Relaxed structures from a DFT study of B on Ge's site in GeO2 (P3121)

They can include metastable forms and reference structures, such as a clean host or a free molecule. Learned potentials proposed many of the starting structures, and made any amorphous part.

A periodic cell (BGe23O48, charge -1), relaxed in r2SCAN:
72
Lattice="-4.9875 -8.6387 0 -9.9751 0 0 0 0 -11.3487" pbc="T T T"
Ge -13.493 -6.457 -11.199
Ge -6.21 -1.831 -11.204
O -9.229 -4.659 -10.877
O -1.799 -0.33 -10.87
O -4.18 -4.861 -10.786
O -6.841 -0.32 -10.637
O -8.816 -7.289 -9.954
O -11.267 -2.932 -9.951
O -6.288 -3.075 -9.946
O -13.53 -7.505 -9.819
Ge -7.797 -8.637 -9.459
Ge -5.225 -4.38 -9.46
Ge -10.209 -4.254 -9.453
B -7.681 -0.001 -9.459
O -8.537 -1.137 -9.099
O -6.279 -5.703 -8.962
O -11.269 -5.56 -8.967
O -3.825 -1.348 -8.964
O -11.828 -8.316 -8.281
O -9.162 -3.777 -8.128
O -6.79 -8.306 -8.046
O -4.242 -3.975 -8.039
Ge -11.195 -6.807 -7.712
Ge -8.499 -2.182 -7.716
Ge -3.608 -2.405 -7.562
Ge -6.143 -6.746 -7.55
O -9.52 -7.021 -7.138
O -6.902 -2.604 -7.075
O -1.926 -2.623 -7.091
O -4.498 -6.986 -7.005
O -11.942 -6.098 -6.251
O -9.394 -1.585 -6.283
O -7.023 -6.049 -6.19
O -4.4 -1.728 -6.133
Ge -13.586 -6.267 -5.669
Ge -8.706 -6.315 -5.744
Ge -11.032 -1.898 -5.733
Ge -6.088 -1.942 -5.672
O -9.285 -4.731 -5.237
O -6.692 -0.361 -5.184
O -1.742 -0.365 -5.182
O -4.21 -4.691 -5.147
O -8.827 -7.348 -4.31
O -6.293 -3.011 -4.273
O -11.211 -2.943 -4.312
O -13.734 -7.296 -4.237
Ge -10.229 -4.312 -3.811
Ge -5.24 -4.325 -3.755
Ge -7.705 0.001 -3.784
Ge -2.762 -0.001 -3.784
O -6.221 -5.696 -3.257
O -11.282 -5.626 -3.293
O -8.742 -1.344 -3.332
O -3.834 -1.297 -3.257
O -11.683 -8.276 -2.382
O -6.734 -8.272 -2.384
O -9.198 -3.947 -2.42
O -4.296 -3.91 -2.328
Ge -11.079 -6.695 -1.893
Ge -8.598 -2.372 -1.898
Ge -6.046 -6.74 -1.834
Ge -3.716 -2.326 -1.821
O -9.391 -6.909 -1.433
O -2.034 -2.592 -1.373
O -4.41 -7.057 -1.283
O -6.954 -2.543 -1.316
O -9.484 -1.654 -0.561
O -11.896 -6.035 -0.491
O -6.917 -6.013 -0.478
O -4.533 -1.621 -0.428
Ge -8.598 -6.23 -0.006
Ge -1.154 -1.892 -0.016

A periodic cell (BGe23O48, charge +1), relaxed in r2SCAN:
72
Lattice="-4.9875 -8.6387 0 -9.9751 0 0 0 0 -11.3487" pbc="T T T"
Ge -13.48 -6.409 -11.247
Ge -6.158 -1.905 -11.224
O -9.257 -4.658 -10.909
O -1.791 -0.295 -10.864
O -4.161 -4.848 -10.758
O -6.829 -0.372 -10.609
O -8.842 -7.291 -9.963
O -11.27 -2.885 -9.952
O -6.306 -3.096 -9.932
O -13.455 -7.494 -9.828
B -12.618 -8.62 -9.457
Ge -7.806 -8.629 -9.457
Ge -10.226 -4.224 -9.496
Ge -5.23 -4.394 -9.428
O -6.265 -5.737 -8.962
O -11.303 -5.51 -8.959
O -3.849 -1.332 -8.957
O -8.52 -1.065 -9.046
O -11.755 -8.276 -8.33
O -9.118 -3.763 -8.199
O -6.787 -8.319 -8.044
O -4.244 -3.974 -8.022
Ge -11.133 -6.731 -7.696
Ge -8.496 -2.199 -7.67
Ge -3.608 -2.398 -7.561
Ge -6.142 -6.762 -7.529
O -9.466 -6.972 -7.161
O -6.883 -2.57 -7.078
O -1.924 -2.628 -7.095
O -4.479 -7.002 -7.019
O -9.422 -1.548 -6.302
O -11.934 -6.137 -6.238
O -7 -6.024 -6.178
O -4.387 -1.716 -6.129
Ge -13.594 -6.273 -5.662
Ge -8.683 -6.283 -5.726
Ge -1.092 -1.868 -5.734
Ge -6.064 -1.942 -5.647
O -9.314 -4.702 -5.276
O -4.198 -4.69 -5.15
O -6.701 -0.365 -5.191
O -1.765 -0.327 -5.197
O -8.835 -7.313 -4.3
O -6.298 -3.032 -4.274
O -11.197 -2.895 -4.298
O -13.731 -7.293 -4.228
Ge -12.686 -8.634 -3.78
Ge -7.764 -8.62 -3.784
Ge -10.226 -4.282 -3.822
Ge -5.229 -4.334 -3.754
O -6.204 -5.71 -3.256
O -11.292 -5.588 -3.304
O -8.746 -1.329 -3.323
O -3.849 -1.287 -3.272
O -11.674 -8.259 -2.38
O -6.748 -8.28 -2.375
O -9.179 -3.945 -2.435
O -4.288 -3.913 -2.319
Ge -11.053 -6.673 -1.93
Ge -8.606 -2.367 -1.902
Ge -6.068 -6.745 -1.828
Ge -3.697 -2.322 -1.849
O -9.376 -6.909 -1.446
O -2.013 -2.576 -1.393
O -6.948 -2.52 -1.331
O -4.438 -7.105 -1.239
O -11.87 -6.041 -0.5
O -6.916 -5.99 -0.471
O -9.459 -1.658 -0.529
O -4.496 -1.64 -0.418
Ge -8.599 -6.227 -0.012
Ge -1.155 -1.855 -0.032

A periodic cell (BGe23O48, atomic moments summing to 0.8 μB), relaxed in r2SCAN:
72
Lattice="-4.9875 -8.6387 0 -9.9751 0 0 0 0 -11.3487" pbc="T T T"
Ge -13.501 -6.43 -11.239
Ge -6.173 -1.903 -11.224
O -9.242 -4.664 -10.893
O -1.799 -0.321 -10.868
O -4.172 -4.863 -10.753
O -6.838 -0.377 -10.611
O -8.835 -7.299 -9.957
O -6.299 -3.096 -9.935
O -11.268 -2.91 -9.948
O -13.492 -7.514 -9.829
B -12.637 -8.633 -9.458
Ge -10.22 -4.243 -9.482
Ge -2.817 -0.002 -9.459
Ge -5.235 -4.401 -9.429
O -8.527 -1.108 -9.073
O -6.279 -5.734 -8.959
O -11.283 -5.544 -8.968
O -3.844 -1.347 -8.963
O -11.805 -8.281 -8.312
O -9.143 -3.78 -8.167
O -6.796 -8.322 -8.043
O -4.252 -3.979 -8.021
Ge -11.161 -6.75 -7.691
Ge -8.508 -2.213 -7.673
Ge -3.611 -2.406 -7.561
Ge -6.156 -6.764 -7.532
O -9.503 -7.018 -7.138
O -6.892 -2.574 -7.083
O -1.929 -2.633 -7.094
O -4.497 -6.992 -7.015
O -9.422 -1.555 -6.303
O -11.954 -6.122 -6.241
O -7.021 -6.043 -6.18
O -4.397 -1.726 -6.13
Ge -8.7 -6.311 -5.725
Ge -3.63 -6.277 -5.661
Ge -11.059 -1.889 -5.732
Ge -6.076 -1.946 -5.652
O -9.311 -4.728 -5.256
O -6.704 -0.368 -5.189
O -1.76 -0.352 -5.19
O -4.208 -4.696 -5.142
O -8.841 -7.344 -4.298
O -6.303 -3.031 -4.274
O -11.207 -2.923 -4.305
O -13.742 -7.303 -4.231
Ge -10.235 -4.304 -3.815
Ge -5.244 -4.341 -3.751
Ge -7.709 -0.004 -3.782
Ge -2.775 -0.004 -3.783
O -6.217 -5.72 -3.261
O -11.295 -5.612 -3.293
O -8.746 -1.349 -3.334
O -3.844 -1.31 -3.269
O -11.691 -8.275 -2.377
O -6.754 -8.289 -2.374
O -9.197 -3.954 -2.426
O -4.316 -3.921 -2.312
Ge -11.069 -6.695 -1.913
Ge -8.615 -2.375 -1.903
Ge -6.072 -6.755 -1.833
Ge -3.708 -2.338 -1.84
O -9.389 -6.917 -1.436
O -2.03 -2.604 -1.379
O -4.439 -7.096 -1.257
O -6.964 -2.539 -1.324
O -11.887 -6.064 -0.486
O -6.92 -6.01 -0.473
O -9.479 -1.662 -0.545
O -4.516 -1.632 -0.428
Ge -8.601 -6.237 -0.007
Ge -1.163 -1.882 -0.027

A periodic cell (BGe23O48, charge +1), relaxed in r2SCAN:
72
Lattice="-4.9875 -8.6387 0 -9.9751 0 0 0 0 -11.3487" pbc="T T T"
Ge -6.208 -1.955 -11.281
O -9.265 -4.681 -10.897
O -1.809 -0.339 -10.888
O -4.231 -4.732 -10.812
O -7.047 -0.475 -10.818
O -13.379 -7.33 -9.961
O -11.344 -2.938 -9.973
O -8.88 -7.325 -9.95
O -6.284 -2.986 -9.855
B -12.611 -8.429 -9.806
Ge -10.205 -4.18 -9.501
Ge -2.828 -0.013 -9.48
Ge -5.243 -4.341 -9.422
O -6.285 -5.689 -8.985
O -3.844 -1.353 -8.957
O -11.18 -5.514 -8.862
O -11.626 -8.407 -8.439
O -8.996 -3.488 -8.397
O -7.982 -0.41 -8.393
O -6.773 -8.312 -8.092
O -4.22 -3.986 -8.022
Ge -11.141 -6.709 -7.586
Ge -6.161 -6.746 -7.581
Ge -3.568 -2.416 -7.572
Ge -8.353 -2.169 -7.477
O -9.511 -7.096 -7.08
O -4.503 -6.978 -7.061
O -1.868 -2.625 -7.135
O -6.769 -2.627 -6.964
O -9.405 -1.512 -6.251
O -12.011 -6.17 -6.185
O -7.02 -6.044 -6.211
O -4.292 -1.731 -6.101
Ge -8.669 -6.342 -5.694
Ge -1.095 -1.882 -5.732
Ge -3.712 -6.317 -5.641
Ge -5.939 -1.944 -5.538
O -9.327 -4.747 -5.324
O -6.704 -0.395 -5.189
O -1.762 -0.347 -5.194
O -4.273 -4.736 -5.124
O -13.812 -7.387 -4.251
O -8.823 -7.352 -4.264
O -11.219 -2.942 -4.334
O -6.261 -3.01 -4.181
Ge -10.246 -4.328 -3.864
Ge -7.732 -0.041 -3.776
Ge -2.779 -0.042 -3.775
Ge -5.274 -4.393 -3.703
O -11.285 -5.671 -3.399
O -6.301 -5.742 -3.258
O -8.749 -1.395 -3.311
O -3.871 -1.349 -3.308
O -9.236 -4.004 -2.453
O -11.722 -8.275 -2.381
O -6.766 -8.342 -2.359
O -4.305 -3.983 -2.291
Ge -11.085 -6.685 -1.967
Ge -8.638 -2.442 -1.894
Ge -3.741 -2.37 -1.867
Ge -6.137 -6.783 -1.832
O -9.431 -6.949 -1.431
O -2.055 -2.614 -1.43
O -4.475 -7.044 -1.304
O -6.994 -2.695 -1.323
O -11.912 -5.929 -0.602
O -6.962 -6.055 -0.454
O -9.497 -1.761 -0.506
O -4.561 -1.633 -0.477
Ge -1.214 -1.91 -0.064
Ge -13.535 -6.256 -0.02
Ge -8.648 -6.265 -0.006

A periodic cell (BGe23O48, charge +1), relaxed in r2SCAN:
72
Lattice="-4.9875 -8.6387 0 -9.9751 0 0 0 0 -11.3487" pbc="T T T"
Ge -13.502 -6.311 -11.303
Ge -6.279 -2.202 -11.221
O -9.256 -4.657 -10.949
O -1.871 -0.281 -10.871
O -4.14 -4.745 -10.778
O -7.192 -0.828 -10.268
O -13.53 -7.349 -9.87
O -8.855 -7.264 -9.928
O -6.389 -3.305 -9.886
O -11.153 -2.796 -9.91
Ge -10.183 -4.205 -9.523
Ge -7.839 -8.621 -9.428
Ge -5.178 -4.491 -9.377
O -8.292 -1.069 -9.281
B -12.747 -8.24 -9.229
O -6.161 -5.878 -8.973
O -3.859 -1.357 -8.96
O -11.265 -5.432 -8.91
O -8.991 -3.806 -8.264
O -11.881 -8.066 -8.21
O -6.801 -8.371 -8.011
O -4.241 -3.991 -7.976
Ge -8.368 -2.295 -7.688
Ge -11.138 -6.587 -7.588
Ge -3.584 -2.408 -7.559
Ge -6.1 -6.838 -7.496
O -9.491 -6.982 -7.108
O -1.892 -2.653 -7.138
O -6.745 -2.48 -7.12
O -4.437 -7.021 -6.969
O -9.399 -1.484 -6.516
O -11.941 -5.966 -6.152
O -6.966 -6.032 -6.193
O -4.308 -1.709 -6.099
Ge -11.008 -1.872 -5.814
Ge -8.631 -6.319 -5.705
Ge -3.617 -6.245 -5.607
Ge -5.988 -1.881 -5.617
O -9.255 -4.731 -5.266
O -1.688 -0.351 -5.204
O -6.658 -0.318 -5.174
O -4.231 -4.677 -5.099
O -11.142 -2.9 -4.381
O -8.779 -7.368 -4.299
O -6.321 -2.998 -4.294
O -13.727 -7.296 -4.199
Ge -10.26 -4.332 -3.873
Ge -12.672 -8.631 -3.766
Ge -2.718 -0.034 -3.789
Ge -5.297 -4.325 -3.738
O -8.717 -1.369 -3.402
O -6.276 -5.709 -3.273
O -11.309 -5.644 -3.329
O -3.842 -1.292 -3.249
O -6.701 -8.313 -2.376
O -9.307 -3.962 -2.432
O -11.697 -8.287 -2.333
O -4.429 -3.881 -2.263
Ge -8.716 -2.381 -1.962
Ge -11.045 -6.696 -1.929
Ge -6.085 -6.745 -1.85
Ge -3.8 -2.304 -1.804
O -9.371 -6.934 -1.442
O -4.428 -7.011 -1.296
O -7.085 -2.661 -1.342
O -2.147 -2.613 -1.294
O -9.548 -1.59 -0.629
O -11.84 -6.092 -0.47
O -6.914 -6.014 -0.469
O -4.706 -1.621 -0.402
Ge -8.597 -6.242 -0.011
Ge -1.207 -1.824 -0.036

A periodic cell (BGe53O108, charge -1), relaxed in r2SCAN:
162
Lattice="7.4813 -4.3193 -11.3487 0 8.6387 -11.3487 7.4813 4.3193 11.3487" pbc="T T T"
O 7.979 5.96 -18.378
O 8.059 2.736 -17.617
Ge 6.426 2.412 -17.066
O 5.749 3.954 -16.526
O 6.233 1.347 -15.657
O 3.664 5.634 -15.614
O 8.666 5.648 -15.6
Ge 7.238 0.001 -15.132
Ge 4.728 4.314 -15.132
Ge 9.704 4.309 -15.139
O 8.676 2.966 -14.649
O 6.132 7.319 -14.602
O 11.145 7.324 -14.649
O 8.248 0.35 -13.725
O 5.684 4.703 -13.701
O 10.697 4.685 -13.726
Ge 8.883 1.914 -13.244
Ge 6.255 6.285 -13.168
Ge 11.316 6.261 -13.248
O 5.551 1.68 -12.75
O 7.942 6.024 -12.715
O 3.014 6.097 -12.67
O 10.48 6.945 -11.851
O 8.06 2.582 -11.831
O 5.442 6.996 -11.777
Ge 13.811 6.75 -11.37
Ge 6.386 2.345 -11.339
Ge 8.813 6.701 -11.341
Ge 3.757 6.822 -11.214
O 10.716 3.967 -10.861
O 8.2 8.275 -10.851
O 13.145 8.303 -10.881
O 8.278 -0.552 -10.8
O 5.764 3.912 -10.844
O 3.132 8.332 -10.644
O 6.222 1.253 -9.964
O 13.653 5.7 -9.961
O 11.191 1.367 -9.935
O 3.653 5.599 -9.935
O 8.655 5.639 -9.937
Ge 7.254 -0.085 -9.458
Ge 4.728 4.307 -9.466
Ge 9.709 4.316 -9.45
B 2.286 8.638 -9.458
Ge 7.178 8.639 -9.457
Ge 12.158 8.639 -9.458
O 1.421 7.502 -9.096
O 6.17 -1.378 -8.952
O 3.709 2.954 -8.978
O 8.675 2.977 -8.966
O 6.16 7.294 -8.964
O 11.127 7.296 -8.972
O 3.132 8.946 -8.271
O 5.744 4.671 -8.06
O 10.723 4.682 -8.051
O 0.8 4.871 -8.115
O 8.201 9.003 -8.065
O 8.229 0.339 -8.041
O 13.146 8.975 -8.035
Ge 1.47 6.468 -7.706
Ge 3.886 1.915 -7.567
Ge 8.862 1.908 -7.57
Ge 6.359 6.242 -7.56
Ge 11.355 6.252 -7.561
Ge 6.33 -2.43 -7.544
O 5.558 1.674 -7.073
O 10.538 1.693 -7.077
O 3.064 6.027 -7.069
O 8.038 6.01 -7.075
O 13.029 6.022 -7.081
O 10.496 -1.778 -6.244
O 5.503 -1.705 -6.158
O 3.079 2.615 -6.159
O 8.047 2.607 -6.165
O 13.033 2.639 -6.164
O 10.529 6.944 -6.161
O 5.563 6.936 -6.145
Ge 8.848 -1.962 -5.681
Ge 3.834 -1.941 -5.666
Ge 1.402 2.406 -5.67
Ge 6.374 2.371 -5.671
Ge 11.358 2.39 -5.679
Ge 3.877 6.71 -5.677
Ge 8.854 6.711 -5.675
O 3.214 -0.365 -5.189
O 8.222 -0.393 -5.168
O 5.751 3.943 -5.182
O 0.766 3.97 -5.19
O 10.723 3.957 -5.186
O 3.247 8.279 -5.183
O 8.227 8.281 -5.19
O 6.182 1.315 -4.27
O 11.171 1.344 -4.269
O 1.194 1.354 -4.265
O 3.7 5.652 -4.269
O 8.67 5.651 -4.272
O 6.132 9.959 -4.312
Ge 2.222 0.01 -3.776
Ge 7.208 -0.028 -3.769
Ge 12.208 0.006 -3.783
Ge 4.738 4.319 -3.782
Ge 9.712 4.32 -3.783
Ge 7.208 8.666 -3.798
O 3.699 2.988 -3.296
O 8.67 2.989 -3.294
O 13.713 2.974 -3.258
O 6.182 7.324 -3.296
O 11.171 7.295 -3.297
O 8.666 11.63 -3.315
O 3.247 0.361 -2.383
O 8.227 0.359 -2.377
O 13.23 0.367 -2.39
O 5.752 4.695 -2.383
O 10.723 4.683 -2.381
O 8.223 9.032 -2.399
Ge 3.875 1.93 -1.887
Ge 8.854 1.928 -1.891
Ge 11.359 6.25 -1.887
Ge 6.375 6.267 -1.894
Ge 8.848 10.601 -1.885
Ge 13.905 1.908 -1.85
O 5.561 1.703 -1.419
O 10.528 1.695 -1.404
O 3.078 6.024 -1.405
O 8.047 6.032 -1.4
O 5.503 10.344 -1.407
O 0.575 1.583 -1.297
O 3.061 2.613 -0.495
O 8.037 2.628 -0.491
O 13.028 2.617 -0.485
O 10.539 6.946 -0.488
O 5.558 6.964 -0.492
O 7.98 11.316 -0.535
Ge 6.358 2.397 -0.005
Ge 11.354 2.387 -0.004
Ge 3.886 6.724 0.001
Ge 8.862 6.732 0.005
Ge 1.467 2.171 0.141
O 5.743 3.969 0.493
O 10.721 3.957 0.484
O 8.23 8.301 0.475
O 6.16 1.345 1.399
O 11.127 1.343 1.406
O 8.675 5.663 1.4
O 1.417 1.136 1.529
Ge 4.728 4.333 1.901
Ge 9.708 4.323 1.885
Ge 7.256 8.725 1.892
O 3.654 3.042 2.371
O 8.654 3 2.372
O 6.223 7.388 2.398
O 5.766 4.727 3.277
O 10.717 4.672 3.294
Ge 3.757 1.818 3.649
Ge 8.813 1.938 3.776
Ge 6.387 6.295 3.773
O 5.442 1.642 4.212
O 10.48 1.693 4.286
O 8.061 6.057 4.266
O 7.942 2.614 5.15
Ge 6.255 2.354 5.602
O 5.682 3.936 6.134

A periodic cell (BGe53O108, charge +1), relaxed in r2SCAN:
162
Lattice="7.4813 -4.3193 -11.3487 0 8.6387 -11.3487 7.4813 4.3193 11.3487" pbc="T T T"
O 8.057 2.827 -17.875
Ge 6.455 2.45 -17.145
O 5.836 3.987 -16.536
O 6.354 1.397 -15.731
O 3.667 5.597 -15.649
O 8.654 5.66 -15.608
Ge 7.287 0.007 -15.185
Ge 4.745 4.293 -15.168
Ge 9.717 4.339 -15.156
O 8.713 2.955 -14.735
O 11.137 7.34 -14.637
O 6.045 7.377 -14.531
O 8.291 0.35 -13.772
O 5.599 4.725 -13.677
O 10.662 4.707 -13.717
Ge 8.904 1.929 -13.302
Ge 11.269 6.286 -13.231
Ge 6.179 6.299 -13.143
O 5.563 1.686 -12.781
O 2.895 5.963 -12.698
O 7.844 6.035 -12.657
O 8.076 2.607 -11.895
O 10.414 6.988 -11.859
O 5.273 6.962 -11.734
Ge 6.414 2.351 -11.385
Ge 11.36 2.457 -11.385
Ge 13.77 6.775 -11.371
Ge 8.764 6.723 -11.318
Ge 3.683 6.424 -11.219
O 10.704 4.014 -10.887
O 13.134 8.334 -10.88
O 8.282 -0.437 -10.821
O 5.79 3.911 -10.836
O 8.114 8.284 -10.842
O 2.808 7.812 -10.259
O 6.233 1.298 -9.98
O 11.183 1.423 -9.966
O 8.851 -3.061 -9.873
O 3.572 5.327 -9.878
O 8.636 5.656 -9.917
O 13.741 5.769 -9.917
Ge 9.705 4.333 -9.46
Ge 12.142 8.672 -9.454
Ge 7.255 -0.027 -9.444
Ge 4.794 4.138 -9.399
Ge 7.112 8.647 -9.437
O 1.664 7.535 -9.294
B 2.16 9.025 -9.217
O 6.197 -1.355 -8.981
O 3.787 2.78 -8.96
O 8.678 2.989 -8.972
O 11.135 7.311 -8.985
O 6.106 7.281 -8.948
O 0.947 4.817 -8.268
O 3.012 9.194 -8.177
O 10.737 4.686 -8.07
O 13.185 8.997 -8.061
O 8.253 0.356 -8.039
O 5.757 4.636 -8.012
O 8.133 9.011 -8.048
Ge 1.591 6.321 -7.7
Ge 6.318 -2.388 -7.555
Ge 8.877 1.935 -7.566
Ge 6.394 6.219 -7.564
Ge 11.354 6.258 -7.579
Ge 3.907 1.774 -7.516
O 10.553 1.705 -7.08
O 8.075 6.005 -7.1
O 13.039 6.028 -7.116
O 3.212 6.133 -7.127
O 7.984 -2.626 -7.048
O 5.584 1.58 -7.027
O 5.478 -1.698 -6.17
O 10.452 -1.632 -6.154
O 3.091 2.561 -6.161
O 8.05 2.613 -6.158
O 13.042 2.641 -6.151
O 10.549 6.957 -6.174
O 5.641 6.938 -6.128
Ge 3.807 -1.959 -5.686
Ge 8.787 -1.904 -5.653
Ge 1.413 2.356 -5.676
Ge 6.385 2.358 -5.652
Ge 11.361 2.405 -5.675
Ge 8.877 6.701 -5.684
Ge 3.97 6.751 -5.633
O 0.794 3.949 -5.254
O 3.212 -0.382 -5.174
O 5.731 3.932 -5.202
O 10.715 3.968 -5.191
O 3.283 8.308 -5.195
O 8.229 8.266 -5.204
O 8.107 -0.371 -5.141
O 11.163 1.369 -4.259
O 3.682 5.625 -4.313
O 8.673 5.651 -4.279
O 6.109 9.935 -4.325
O 1.192 1.338 -4.248
O 6.157 1.37 -4.206
Ge 2.213 -0.015 -3.767
Ge 12.19 0.024 -3.779
Ge 4.731 4.3 -3.794
Ge 9.703 4.311 -3.783
Ge 7.157 8.607 -3.847
Ge 7.151 0.008 -3.704
O 11.219 7.245 -3.361
O 3.662 2.988 -3.29
O 8.655 2.99 -3.282
O 13.719 3.019 -3.297
O 6.133 7.269 -3.334
O 8.65 11.596 -3.34
O 13.233 0.393 -2.402
O 5.723 4.673 -2.384
O 10.719 4.669 -2.381
O 8.117 8.988 -2.411
O 3.208 0.339 -2.347
O 8.22 0.356 -2.347
Ge 3.888 1.911 -1.912
Ge 8.842 1.935 -1.875
Ge 13.861 1.958 -1.885
Ge 6.358 6.245 -1.907
Ge 11.367 6.236 -1.917
Ge 8.728 10.554 -1.926
O 5.558 1.679 -1.414
O 10.516 1.691 -1.392
O 8.032 5.991 -1.425
O 3.095 6.055 -1.447
O 5.447 10.335 -1.365
O 0.535 1.626 -1.307
O 7.948 11.322 -0.551
O 3.093 2.509 -0.451
O 8.021 2.622 -0.469
O 13.007 2.664 -0.51
O 5.564 6.98 -0.507
O 10.533 6.965 -0.537
Ge 6.343 2.395 0.004
Ge 11.338 2.414 -0.009
Ge 8.865 6.696 -0.036
Ge 1.423 2.315 0.053
O 8.204 8.276 0.398
O 5.711 3.972 0.465
O 10.692 3.978 0.479
O 6.074 1.335 1.398
O 11.132 1.389 1.421
O 8.685 5.685 1.404
Ge 7.254 8.694 1.818
Ge 9.678 4.308 1.886
Ge 4.725 4.4 1.866
O 8.608 2.989 2.353
O 3.624 3.129 2.38
O 6.218 7.426 2.435
O 10.677 4.567 3.329
O 5.762 4.747 3.25
Ge 8.79 1.938 3.763
Ge 3.764 2.05 3.759
Ge 6.387 6.298 3.787
O 5.415 1.694 4.246
O 10.452 1.666 4.273
O 8.061 6.026 4.259
O 7.947 2.631 5.149
Ge 6.278 2.378 5.636
O 5.671 3.948 6.143

A periodic cell (BGe53O108, charge +1), relaxed in r2SCAN:
162
Lattice="7.4813 -4.3193 -11.3487 0 8.6387 -11.3487 7.4813 4.3193 11.3487" pbc="T T T"
O 8.053 2.814 -17.574
Ge 6.39 2.439 -17.047
O 5.75 3.989 -16.519
O 6.259 1.363 -15.659
O 8.61 5.604 -15.616
O 3.666 5.656 -15.609
Ge 7.256 0.001 -15.157
Ge 9.695 4.301 -15.155
Ge 4.716 4.331 -15.123
O 8.703 2.928 -14.69
O 11.118 7.317 -14.667
O 6.133 7.343 -14.615
O 8.266 0.338 -13.745
O 5.678 4.723 -13.695
O 10.679 4.679 -13.743
Ge 11.293 6.257 -13.269
Ge 8.879 1.913 -13.25
Ge 6.284 6.299 -13.197
O 5.557 1.719 -12.758
O 2.996 5.993 -12.686
O 7.955 6.031 -12.715
O 8.053 2.624 -11.86
O 10.492 6.947 -11.858
O 5.443 7.025 -11.812
Ge 6.38 2.405 -11.356
Ge 13.762 6.756 -11.406
Ge 3.796 6.699 -11.285
Ge 8.827 6.707 -11.339
O 10.729 3.962 -10.869
O 8.206 8.28 -10.857
O 13.157 8.328 -10.9
O 8.263 -0.425 -10.835
O 5.756 3.973 -10.842
O 2.96 8.18 -10.813
O 6.21 1.332 -9.962
O 13.606 5.718 -9.983
O 11.179 1.346 -9.93
O 3.706 5.673 -9.859
O 8.675 5.652 -9.933
B 2.338 8.827 -9.806
Ge 7.235 -0.006 -9.462
Ge 9.734 4.329 -9.455
Ge 7.201 8.639 -9.454
Ge 12.154 8.663 -9.48
Ge 4.763 4.328 -9.425
O 6.182 -1.34 -9.002
O 3.714 2.998 -8.951
O 8.696 2.993 -8.971
O 11.146 7.31 -8.984
O 6.175 7.304 -8.94
O 0.987 5.19 -8.399
O 1.965 8.192 -8.416
O 3.326 8.849 -8.397
O 8.246 0.36 -8.06
O 10.77 4.684 -8.066
O 8.21 9.015 -8.059
O 13.192 9 -8.088
O 5.78 4.686 -8.022
Ge 6.303 -2.379 -7.582
Ge 3.903 1.924 -7.562
Ge 8.881 1.929 -7.575
Ge 11.39 6.258 -7.582
Ge 6.44 6.247 -7.55
Ge 1.617 6.49 -7.461
O 7.973 -2.619 -7.085
O 5.579 1.689 -7.078
O 10.555 1.683 -7.082
O 8.122 6.024 -7.091
O 13.081 6.054 -7.108
O 5.435 10.226 -7.094
O 3.213 6.045 -6.964
O 10.432 -1.827 -6.168
O 5.499 -1.678 -6.177
O 3.097 2.629 -6.154
O 8.073 2.617 -6.164
O 10.597 6.943 -6.159
O 13.046 2.617 -6.143
O 5.691 6.976 -6.111
Ge 8.743 -1.957 -5.654
Ge 3.833 -1.925 -5.663
Ge 6.396 2.398 -5.681
Ge 11.364 2.392 -5.68
Ge 8.921 6.713 -5.669
Ge 1.432 2.382 -5.646
Ge 4.049 6.738 -5.55
O 3.183 -0.364 -5.179
O 8.192 -0.371 -5.162
O 0.77 3.965 -5.233
O 5.786 3.978 -5.192
O 10.733 3.959 -5.187
O 3.258 8.279 -5.208
O 8.276 8.276 -5.175
O 11.164 1.344 -4.273
O 6.18 1.364 -4.263
O 8.699 5.659 -4.27
O 6.141 9.899 -4.303
O 1.221 1.373 -4.213
O 3.784 5.674 -4.184
Ge 7.193 0.021 -3.753
Ge 12.185 -0.004 -3.797
Ge 4.805 4.298 -3.759
Ge 9.729 4.319 -3.777
Ge 7.228 8.608 -3.794
Ge 2.218 -0.003 -3.744
O 3.74 2.965 -3.342
O 8.669 3.002 -3.284
O 13.7 2.994 -3.301
O 6.188 7.277 -3.288
O 11.176 7.297 -3.307
O 8.647 11.631 -3.264
O 3.256 0.35 -2.358
O 8.231 0.37 -2.372
O 13.236 0.364 -2.425
O 10.74 4.684 -2.375
O 8.196 9.002 -2.373
O 5.793 4.649 -2.341
Ge 3.913 1.925 -1.927
Ge 8.861 1.94 -1.886
Ge 13.856 1.931 -1.895
Ge 6.389 6.239 -1.868
Ge 11.359 6.258 -1.888
Ge 8.817 10.565 -1.863
O 5.495 10.355 -1.454
O 5.575 1.675 -1.408
O 10.536 1.7 -1.406
O 3.067 6.005 -1.397
O 8.066 6.025 -1.384
O 0.538 1.619 -1.336
O 3.085 2.672 -0.561
O 8.049 2.619 -0.468
O 13.018 2.644 -0.513
O 5.56 6.931 -0.468
O 10.551 6.965 -0.484
O 7.983 11.248 -0.461
Ge 1.444 2.362 -0.018
Ge 6.372 2.379 0.004
Ge 11.347 2.418 -0.011
Ge 3.876 6.711 0.001
Ge 8.878 6.735 0.012
O 5.727 3.94 0.494
O 10.709 3.984 0.479
O 8.237 8.315 0.455
O 1.533 1.268 1.379
O 6.141 1.318 1.402
O 11.135 1.378 1.406
O 8.689 5.699 1.431
Ge 7.273 8.8 1.845
Ge 4.742 4.335 1.898
Ge 9.714 4.342 1.894
O 3.684 2.987 2.386
O 8.655 3.022 2.382
O 6.322 7.497 2.518
O 10.74 4.682 3.294
O 5.78 4.751 3.259
Ge 3.786 1.92 3.77
Ge 8.833 1.948 3.772
Ge 6.424 6.296 3.805
O 10.495 1.7 4.285
O 8.086 6.013 4.299
O 7.946 2.611 5.148
Ge 6.29 2.319 5.647
O 5.631 3.883 6.108
